Relaxed structures: BaMgH4

Films of BaMgH4 with (110) faces were cut to different thicknesses. Each has the bulk's composition, and bare surfaces. The in-plane lattice was held at the bulk's, and all atoms relaxed.

BaMgH4 (Cmcm), relaxed in HSE06 (our DFT code):
{"group": "Cmcm", "cell": {"a": 4.164, "b": 13.663, "c": 5.671}, "sites": [["Ba", "4c", 0, 0.3632, 0.75], ["H", "4a", 0, 0, 0], ["H", "4c", 0, 0.4166, 0.25], ["H", "8f", 0, 0.1894, 0.5071], ["Mg", "4c", 0, 0.0966, 0.75]]}

BaMgH4 (Cmcm), relaxed in PBEsol (VASP):
{"group": "Cmcm", "cell": {"a": 4.105, "b": 13.386, "c": 5.617}, "sites": [["Ba", "4c", 0, 0.3661, 0.75], ["H", "4a", 0, 0, 0], ["H", "4c", 0, 0.4155, 0.25], ["H", "8f", 0, 0.1929, 0.5014], ["Mg", "4c", 0, 0.0998, 0.75]]}

BaMgH4 (Cmcm), relaxed in r2SCAN+SOC (our DFT code):
{"group": "Cmcm", "cell": {"a": 4.17, "b": 13.681, "c": 5.679}, "sites": [["Ba", "4c", 0, 0.3628, 0.75], ["H", "4a", 0, 0, 0], ["H", "4c", 0, 0.4164, 0.25], ["H", "8f", 0, 0.1891, 0.5083], ["Mg", "4c", 0, 0.0961, 0.75]]}

The (110) surface of BaMgH4 (Cmcm), 3.9 Å film, relaxed in HSE06 (our DFT code):
12
Lattice="5.6708 0 0 0 7.1413 0 0 0 16.2657" pbc="T T F"
H 2.957 3.529 6.933
H 5.549 3.529 6.933
H 1.418 1.158 7.066
Ba 4.253 1.344 7.311
Mg 4.253 4.654 7.702
H 0 5.913 8.133
H 2.835 5.913 8.133
Mg 1.418 0.031 8.564
Ba 1.418 3.341 8.955
H 4.253 3.527 9.2
H 0.121 1.156 9.333
H 2.714 1.156 9.333

The (110) surface of BaMgH4 (Cmcm), 3.9 Å film, relaxed in PBEsol (VASP):
12
Lattice="5.6171 0 0 0 7.0007 0 0 0 16.2657" pbc="T T F"
H 2.9 3.44 6.879
H 5.526 3.44 6.879
H 1.404 1.224 7.164
Ba 4.213 1.293 7.349
Mg 4.213 4.55 7.634
H 0 5.797 8.133
H 2.809 5.797 8.133
Mg 1.404 0.042 8.632
Ba 1.404 3.299 8.917
H 4.213 3.369 9.101
H 0.092 1.153 9.387
H 2.717 1.153 9.387

The (110) surface of BaMgH4 (Cmcm), 3.9 Å film, relaxed in r2SCAN (our DFT code):
12
Lattice="5.6796 0 0 0 7.1513 0 0 0 16.2657" pbc="T T F"
H 2.963 3.543 6.943
H 5.556 3.543 6.943
H 1.42 1.14 7.054
Ba 4.26 1.344 7.297
Mg 4.26 4.667 7.711
H 0 5.921 8.133
H 2.84 5.921 8.133
Mg 1.42 0.024 8.555
Ba 1.42 3.347 8.969
H 4.26 3.551 9.212
H 0.124 1.149 9.323
H 2.716 1.149 9.323

The (110) surface of BaMgH4 (Cmcm), 3.9 Å film, relaxed in r2SCAN+SOC (our DFT code):
12
Lattice="5.6787 0 0 0 7.1514 0 0 0 16.2657" pbc="T T F"
H 2.963 3.542 6.944
H 5.555 3.542 6.944
H 1.42 1.138 7.052
Ba 4.259 1.344 7.296
Mg 4.259 4.667 7.711
H 0 5.921 8.133
H 2.839 5.921 8.133
Mg 1.42 0.024 8.555
Ba 1.42 3.348 8.97
H 4.259 3.554 9.213
H 0.124 1.149 9.322
H 2.716 1.149 9.322

The (110) surface of BaMgH4 (Cmcm), 7.9 Å film, relaxed in HSE06 (our DFT code):
24
Lattice="5.6708 0 0 0 7.1413 0 0 0 20.1949" pbc="T T F"
H 1.418 0.697 6.598
Ba 4.253 1.28 6.863
H 2.964 3.438 7.284
H 5.542 3.438 7.284
Mg 4.253 4.62 7.916
H 2.945 5.987 8.149
H 5.562 5.987 8.149
Mg 1.418 0.026 8.4
H 0.027 1.246 8.919
H 2.809 1.246 8.919
Ba 1.418 3.498 9.457
H 4.253 4.188 9.812
H 1.418 6.41 10.383
Ba 4.253 7.101 10.738
H 2.862 2.211 11.276
H 5.644 2.211 11.276
Mg 4.253 3.43 11.795
H 0.109 4.611 12.046
H 2.726 4.611 12.046
Mg 1.418 5.979 12.279
H 0.129 0.019 12.911
H 2.707 0.019 12.911
Ba 1.418 2.177 13.332
H 4.253 2.76 13.597

The (110) surface of BaMgH4 (Cmcm), 7.9 Å film, relaxed in PBEsol (VASP):
24
Lattice="5.6171 0 0 0 7.0007 0 0 0 20.1949" pbc="T T F"
H 1.404 0.706 6.644
Ba 4.213 1.21 6.885
H 2.907 3.34 7.288
H 5.518 3.34 7.288
Mg 4.213 4.498 7.921
H 2.924 5.875 8.212
H 5.502 5.875 8.212
Mg 1.404 0.065 8.448
H 2.816 1.266 8.946
H 5.61 1.266 8.946
Ba 1.404 3.47 9.478
H 4.213 4.08 9.815
H 1.404 6.31 10.379
Ba 4.213 6.919 10.717
H 0.008 2.123 11.249
H 2.801 2.123 11.249
Mg 4.213 3.323 11.747
H 0.115 4.514 11.983
H 2.693 4.514 11.983
Mg 1.404 5.892 12.274
H 0.099 0.049 12.907
H 2.71 0.049 12.907
Ba 1.404 2.178 13.31
H 4.213 2.683 13.551

The (110) surface of BaMgH4 (Cmcm), 7.9 Å film, relaxed in r2SCAN (our DFT code):
24
Lattice="5.6796 0 0 0 7.1513 0 0 0 20.1949" pbc="T T F"
H 1.42 0.682 6.6
Ba 4.26 1.281 6.851
H 2.972 3.451 7.275
H 5.547 3.451 7.275
Mg 4.26 4.628 7.918
H 2.946 5.987 8.165
H 5.573 5.987 8.165
Mg 1.42 0.021 8.406
H 0.031 1.245 8.911
H 2.809 1.245 8.911
Ba 1.42 3.501 9.454
H 4.26 4.178 9.805
H 1.42 6.435 10.39
Ba 4.26 7.112 10.741
H 2.87 2.217 11.284
H 5.649 2.217 11.284
Mg 4.26 3.441 11.789
H 0.107 4.626 12.029
H 2.733 4.626 12.029
Mg 1.42 5.985 12.277
H 0.133 0.011 12.92
H 2.707 0.011 12.92
Ba 1.42 2.181 13.343
H 4.26 2.78 13.595

The (110) surface of BaMgH4 (Cmcm), 7.9 Å film, relaxed in r2SCAN+SOC (our DFT code):
24
Lattice="5.6787 0 0 0 7.1514 0 0 0 20.1949" pbc="T T F"
H 1.42 0.681 6.599
Ba 4.259 1.281 6.851
H 2.972 3.451 7.275
H 5.546 3.451 7.275
Mg 4.259 4.628 7.918
H 2.946 5.988 8.165
H 5.572 5.988 8.165
Mg 1.42 0.021 8.406
H 0.031 1.244 8.911
H 2.809 1.244 8.911
Ba 1.42 3.501 9.454
H 4.259 4.177 9.805
H 1.42 6.436 10.39
Ba 4.259 7.112 10.741
H 2.87 2.217 11.284
H 5.648 2.217 11.284
Mg 4.259 3.441 11.789
H 0.107 4.626 12.03
H 2.733 4.626 12.03
Mg 1.42 5.985 12.277
H 0.133 0.011 12.92
H 2.707 0.011 12.92
Ba 1.42 2.181 13.344
H 4.259 2.78 13.595

The (110) surface of BaMgH4 (Cmcm), 11.8 Å film, relaxed in HSE06 (our DFT code):
36
Lattice="5.6708 0 0 0 7.1413 0 0 0 24.124" pbc="T T F"
H 1.418 0.679 6.573
Ba 4.253 1.273 6.829
H 2.959 3.432 7.256
H 5.547 3.432 7.256
Mg 4.253 4.61 7.877
H 2.958 5.991 8.121
H 5.548 5.991 8.121
Mg 1.418 0.012 8.385
H 0.032 1.251 8.883
H 2.803 1.251 8.883
Ba 1.418 3.477 9.453
H 4.253 4.18 9.771
H 1.418 6.376 10.384
Ba 4.253 7.069 10.637
H 2.874 2.219 11.296
H 5.632 2.219 11.296
Mg 4.253 3.416 11.713
H 0 4.685 12.062
H 2.835 4.685 12.062
Mg 1.418 5.954 12.411
H 0.039 0.01 12.828
H 2.796 0.01 12.828
Ba 1.418 2.301 13.487
H 4.253 2.994 13.74
H 1.418 5.19 14.353
Ba 4.253 5.893 14.671
H 2.868 0.978 15.241
H 5.638 0.978 15.241
Mg 4.253 2.217 15.739
H 0.122 3.379 16.003
H 2.713 3.379 16.003
Mg 1.418 4.76 16.247
H 0.124 5.938 16.868
H 2.712 5.938 16.868
Ba 1.418 0.956 17.295
H 4.253 1.55 17.551

The (110) surface of BaMgH4 (Cmcm), 11.8 Å film, relaxed in PBEsol (VASP):
36
Lattice="5.6171 0 0 0 7.0007 0 0 0 24.124" pbc="T T F"
H 1.404 0.691 6.642
Ba 4.213 1.202 6.876
H 2.902 3.332 7.288
H 5.523 3.332 7.288
Mg 4.213 4.49 7.907
H 2.935 5.88 8.198
H 5.491 5.88 8.198
Mg 1.404 0.05 8.454
H 0 1.27 8.933
H 2.808 1.27 8.933
Ba 1.404 3.45 9.497
H 4.213 4.087 9.803
H 1.404 6.274 10.409
Ba 4.213 6.894 10.644
H 2.814 2.133 11.29
H 5.611 2.133 11.29
Mg 4.213 3.308 11.701
H 0 4.593 12.062
H 2.809 4.593 12.062
Mg 1.404 5.877 12.423
H 0.006 0.052 12.834
H 2.803 0.052 12.834
Ba 1.404 2.291 13.48
H 4.213 2.911 13.715
H 1.404 5.099 14.321
Ba 4.213 5.736 14.627
H 0 0.915 15.191
H 2.809 0.915 15.191
Mg 4.213 2.135 15.67
H 0.127 3.306 15.926
H 2.682 3.306 15.926
Mg 1.404 4.696 16.217
H 0.094 5.853 16.836
H 2.715 5.853 16.836
Ba 1.404 0.982 17.248
H 4.213 1.494 17.482

The (110) surface of BaMgH4 (Cmcm), 11.8 Å film, relaxed in r2SCAN (our DFT code):
36
Lattice="5.6796 0 0 0 7.1513 0 0 0 24.124" pbc="T T F"
H 1.42 0.662 6.57
Ba 4.26 1.273 6.814
H 2.968 3.443 7.247
H 5.552 3.443 7.247
Mg 4.26 4.618 7.878
H 2.959 5.99 8.132
H 5.561 5.99 8.132
Mg 1.42 0.005 8.386
H 0.037 1.247 8.871
H 2.803 1.247 8.871
Ba 1.42 3.483 9.447
H 4.26 4.174 9.766
H 1.42 6.391 10.389
Ba 4.26 7.085 10.637
H 2.885 2.226 11.295
H 5.635 2.226 11.295
Mg 4.26 3.426 11.711
H 0 4.692 12.062
H 2.84 4.692 12.062
Mg 1.42 5.957 12.413
H 0.045 0.006 12.829
H 2.795 0.006 12.829
Ba 1.42 2.298 13.487
H 4.26 2.992 13.735
H 1.42 5.209 14.358
Ba 4.26 5.9 14.677
H 2.877 0.985 15.253
H 5.642 0.985 15.253
Mg 4.26 2.227 15.739
H 0.119 3.393 15.993
H 2.721 3.393 15.993
Mg 1.42 4.765 16.246
H 0.128 5.94 16.877
H 2.712 5.94 16.877
Ba 1.42 0.959 17.31
H 4.26 1.569 17.554

The (110) surface of BaMgH4 (Cmcm), 11.8 Å film, relaxed in r2SCAN+SOC (our DFT code):
36
Lattice="5.6787 0 0 0 7.1514 0 0 0 24.124" pbc="T T F"
H 1.42 0.665 6.57
Ba 4.259 1.275 6.814
H 2.967 3.445 7.247
H 5.551 3.445 7.247
Mg 4.259 4.62 7.878
H 2.958 5.992 8.131
H 5.56 5.992 8.131
Mg 1.42 0.007 8.385
H 0.037 1.249 8.872
H 2.802 1.249 8.872
Ba 1.42 3.484 9.447
H 4.259 4.175 9.766
H 1.42 6.392 10.389
Ba 4.259 7.086 10.637
H 2.884 2.226 11.295
H 5.634 2.226 11.295
Mg 4.259 3.427 11.711
H 0 4.692 12.062
H 2.839 4.692 12.062
Mg 1.42 5.957 12.413
H 0.045 0.006 12.829
H 2.795 0.006 12.829
Ba 1.42 2.297 13.487
H 4.259 2.991 13.735
H 1.42 5.208 14.358
Ba 4.259 5.9 14.677
H 2.876 0.983 15.252
H 5.642 0.983 15.252
Mg 4.259 2.225 15.739
H 0.119 3.391 15.993
H 2.721 3.391 15.993
Mg 1.42 4.763 16.246
H 0.128 5.938 16.877
H 2.711 5.938 16.877
Ba 1.42 0.957 17.31
H 4.259 1.567 17.554
